Relaxed structures: MgSe2O5

One point defect at a time was put into MgSe2O5: O vacancy (site 2 of 3); Mg vacancy; Mg interstitial. The perfect cell has 32 atoms. Its lattice was held, and the atoms relaxed.

MgSe2O5 (Pbcn), relaxed in r2SCAN (VASP):
{"group": "Pbcn", "cell": {"a": 6.826, "b": 10.381, "c": 6.014}, "sites": [["Mg", "4c", 0, 0.44, 0.25], ["O", "4c", 0, 0.0681, 0.25], ["O", "8d", 0.1569, 0.4325, 0.5478], ["O", "8d", 0.1915, 0.2918, 0.1584], ["Se", "8d", 0.1329, 0.1544, 0.0291]]}

A neutral O vacancy (site 2 of 3) in MgSe2O5 (Pbcn), 32-atom cell, relaxed in r2SCAN (VASP):
31
Lattice="0 0 6.0141 6.826 0 0 0 10.3805 0" pbc="T T T"
Se 2.476 6.838 0.09
Se 0.911 1.637 0.168
O 1.053 5.907 0.209
O 2.329 0.712 0.283
O 1.328 3.044 0.991
O 2.102 8.205 0.96
O 3.474 5.919 1.336
O 6.775 0.737 1.426
Mg 0.022 4.561 1.516
Mg 3.374 9.762 1.53
O 4.731 8.23 2.045
O 5.547 3.05 2.13
O 4.469 0.725 2.703
O 5.748 5.883 2.704
Se 5.932 1.57 2.822
Se 4.311 6.798 2.76
Se 2.536 3.642 3.205
O 1.129 4.619 3.299
Se 0.936 8.706 3.317
O 2.412 9.643 3.35
O 2.101 2.213 3.945
Mg 3.408 0.589 4.509
Mg 6.688 5.695 4.549
O 6.745 9.706 4.492
O 3.437 4.483 4.569
O 5.578 7.356 4.982
O 4.704 2.125 5.092
O 4.469 9.643 5.748
O 5.755 4.419 5.776
Se 5.926 8.778 5.835
Se 4.306 3.532 5.892

A neutral O vacancy (site 2 of 3) in MgSe2O5 (Pbcn), 32-atom cell, relaxed in PBEsol (VASP):
31
Lattice="0 0 6.0005 6.8388 0 0 0 10.3933 0" pbc="T T T"
Se 2.481 6.837 0.106
Se 0.919 1.638 0.174
O 1.048 5.903 0.209
O 2.339 0.699 0.285
O 1.353 3.045 1.019
O 2.088 8.202 1.001
O 6.796 0.712 1.441
O 3.472 5.896 1.354
Mg 0.023 4.563 1.509
Mg 3.38 9.763 1.53
O 4.772 8.238 2.003
O 5.527 3.053 2.081
O 4.458 0.72 2.699
O 5.773 5.884 2.699
Se 5.924 1.58 2.82
Se 4.339 6.818 2.768
Se 2.529 3.637 3.193
O 1.124 4.633 3.282
Se 0.935 8.718 3.301
O 2.437 9.628 3.355
O 2.077 2.216 3.974
Mg 3.409 0.595 4.501
O 3.446 4.517 4.544
Mg 6.714 5.719 4.532
O 6.757 9.749 4.468
O 5.571 7.377 4.935
O 4.728 2.133 5.054
O 4.471 9.67 5.739
O 5.779 4.437 5.755
Se 5.934 8.797 5.818
Se 4.323 3.545 5.875

A neutral Mg vacancy in MgSe2O5 (Pbcn), 32-atom cell, relaxed in r2SCAN (VASP):
31
Lattice="0 0 6.0141 6.826 0 0 0 10.3805 0" pbc="T T T"
O 5.402 4.715 0.037
Se 0.931 1.508 0.111
Se 2.224 6.86 0.12
O 2.464 0.756 0.291
O 1.209 3.02 0.715
O 2.205 8.432 0.693
O 0.885 6.19 0.775
O 0.124 0.636 1.54
Mg 6.801 4.495 1.493
Mg 3.504 9.833 1.47
O 4.935 8.284 1.87
O 5.558 2.928 2.054
O 3.201 6.321 2.493
O 4.565 0.621 2.76
Se 6.011 1.546 2.845
O 5.932 5.923 2.817
Se 4.68 6.929 2.776
Se 2.53 3.554 3.209
O 1.064 4.302 3.186
Se 1.193 8.409 3.217
O 2.464 9.476 3.354
O 2.147 2.038 3.886
O 6.696 9.408 4.145
O 1.313 7.222 4.436
O 4.576 7.575 4.438
Mg 3.527 0.758 4.525
O 3.228 4.436 4.653
O 4.802 2.265 5.079
Se 5.761 8.588 5.401
O 4.699 9.822 5.696
Se 4.184 3.583 5.961

A neutral Mg vacancy in MgSe2O5 (Pbcn), 32-atom cell, relaxed in PBEsol (VASP):
31
Lattice="0 0 6.0005 6.8388 0 0 0 10.3933 0" pbc="T T T"
O 5.413 4.727 0.041
Se 0.954 1.528 0.107
Se 2.228 6.871 0.135
O 2.486 0.75 0.288
O 1.255 3.035 0.749
O 2.186 8.449 0.732
O 0.867 6.203 0.775
O 0.133 0.631 1.539
Mg 6.819 4.495 1.488
Mg 3.518 9.837 1.468
O 4.962 8.274 1.82
O 5.554 2.932 2.02
O 3.209 6.294 2.432
O 4.569 0.614 2.752
Se 6.02 1.551 2.839
O 5.959 5.918 2.832
Se 4.691 6.921 2.751
Se 2.516 3.559 3.227
O 1.045 4.318 3.202
Se 1.196 8.438 3.187
O 2.48 9.507 3.339
O 2.116 2.036 3.921
O 6.703 9.452 4.134
O 1.315 7.241 4.416
O 4.547 7.591 4.411
Mg 3.534 0.752 4.509
O 3.216 4.452 4.675
O 4.837 2.262 5.029
Se 5.775 8.595 5.385
O 4.705 9.834 5.693
Se 4.211 3.564 5.959

A neutral Mg interstitial in MgSe2O5 (Pbcn), 32-atom cell, relaxed in r2SCAN (VASP):
33
Lattice="0 0 6.0141 6.826 0 0 0 10.3805 0" pbc="T T T"
Se 0.904 1.614 0.023
O 1.214 5.802 0.202
Se 2.568 6.792 0.165
O 2.309 0.664 0.383
O 1.497 2.981 0.82
O 2.036 8.203 0.899
Mg 3.439 2.346 1.335
Mg 0.067 4.527 1.426
Mg 3.312 9.654 1.509
O 3.408 5.953 1.574
O 5.453 2.915 1.788
O 6.744 0.608 1.919
O 4.674 8.324 2.012
O 5.979 6.181 2.45
O 4.155 0.916 2.656
Se 4.45 6.832 2.776
Se 5.796 1.621 2.855
O 0.849 4.399 3.22
Se 0.871 8.741 3.218
O 2.312 9.631 3.306
Se 2.233 3.509 3.731
O 4.487 4.527 3.766
O 1.348 7.338 4
O 1.55 1.849 4.292
Mg 0.053 5.818 4.424
Mg 3.314 0.553 4.534
O 0.004 9.652 4.567
O 5.57 7.326 5.16
O 4.215 2.359 5.395
Se 4.452 4.102 5.381
O 6.128 4.31 5.628
O 4.472 9.7 5.719
Se 5.912 8.785 5.912

A neutral Mg interstitial in MgSe2O5 (Pbcn), 32-atom cell, relaxed in PBEsol (VASP):
33
Lattice="0 0 6.0005 6.8388 0 0 0 10.3933 0" pbc="T T T"
Se 0.888 1.593 0.033
O 1.227 5.786 0.191
Se 2.562 6.822 0.153
O 2.325 0.664 0.391
O 1.488 2.981 0.821
O 2.007 8.208 0.945
Mg 3.441 2.338 1.336
Mg 0.076 4.513 1.418
O 3.455 5.943 1.536
Mg 3.323 9.657 1.511
O 5.479 2.908 1.789
O 6.762 0.566 1.896
O 4.721 8.328 1.962
O 6.021 6.177 2.46
O 4.168 0.905 2.654
Se 4.476 6.833 2.762
Se 5.823 1.594 2.854
O 0.891 4.427 3.213
Se 0.878 8.763 3.226
O 2.335 9.649 3.303
Se 2.257 3.496 3.74
O 4.406 4.581 3.735
O 1.372 7.362 4.038
O 1.518 1.824 4.27
Mg 0.069 5.837 4.412
Mg 3.311 0.566 4.526
O 0.01 9.696 4.571
O 5.557 7.341 5.12
O 4.224 2.374 5.363
Se 4.417 4.136 5.368
O 6.106 4.349 5.595
O 4.47 9.729 5.717
Se 5.908 8.791 5.918
